Relaxed structures: Au4InBi

A uniaxial stress strained Au4InBi along [0001]. Positive strain is tensile. The atoms and the rest of the lattice relaxed, so that the only stress is the imposed one.

Au4InBi (R3), -3% uniaxial strain along [0001], relaxed in PBEsol (VASP):
{"group": "R3", "cell": {"a": 5.634, "c": 13.157}, "sites": [["Au", "3a", 0, 0, 0.6664], ["Au", "9b", 0.001, 0.5613, 0.1662], ["Bi", "3a", 0, 0, 0.037], ["In", "3a", 0, 0, 0.2979]]}

Au4InBi (R3), -1.5% uniaxial strain along [0001], relaxed in PBEsol (VASP):
{"group": "R3", "cell": {"a": 5.596, "c": 13.361}, "sites": [["Au", "3a", 0, 0, 0.6666], ["Au", "9b", 0.0007, 0.5589, 0.1666], ["Bi", "3a", 0, 0, 0.0377], ["In", "3a", 0, 0, 0.296]]}

Au4InBi (R3), +1.5% uniaxial strain along [0001], relaxed in PBEsol (VASP):
{"group": "R3", "cell": {"a": 5.523, "c": 13.768}, "sites": [["Au", "3a", 0, 0, 0.6668], ["Au", "9b", 0.0002, 0.5558, 0.1674], ["Bi", "3a", 0, 0, 0.0396], ["In", "3a", 0, 0, 0.2914]]}

Au4InBi (R3), +3% uniaxial strain along [0001], relaxed in PBEsol (VASP) (doubtful):
{"group": "R3", "cell": {"a": 5.49, "c": 13.971}, "sites": [["Au", "3a", 0, 0, 0.6672], ["Au", "9b", 0, 0.5552, 0.1678], ["Bi", "3a", 0, 0, 0.0415], ["In", "3a", 0, 0, 0.2877]]}

Au4InBi (R3), +3% uniaxial strain along [0001], other dimensions held, relaxed in PBEsol (VASP):
{"group": "R3", "cell": {"a": 5.558, "c": 13.971}, "sites": [["Au", "3a", 0, 0, 0.3329], ["Au", "9b", 0, 0.5532, 0.8323], ["Bi", "3a", 0, 0, 0.9583], ["In", "3a", 0, 0, 0.712]]}
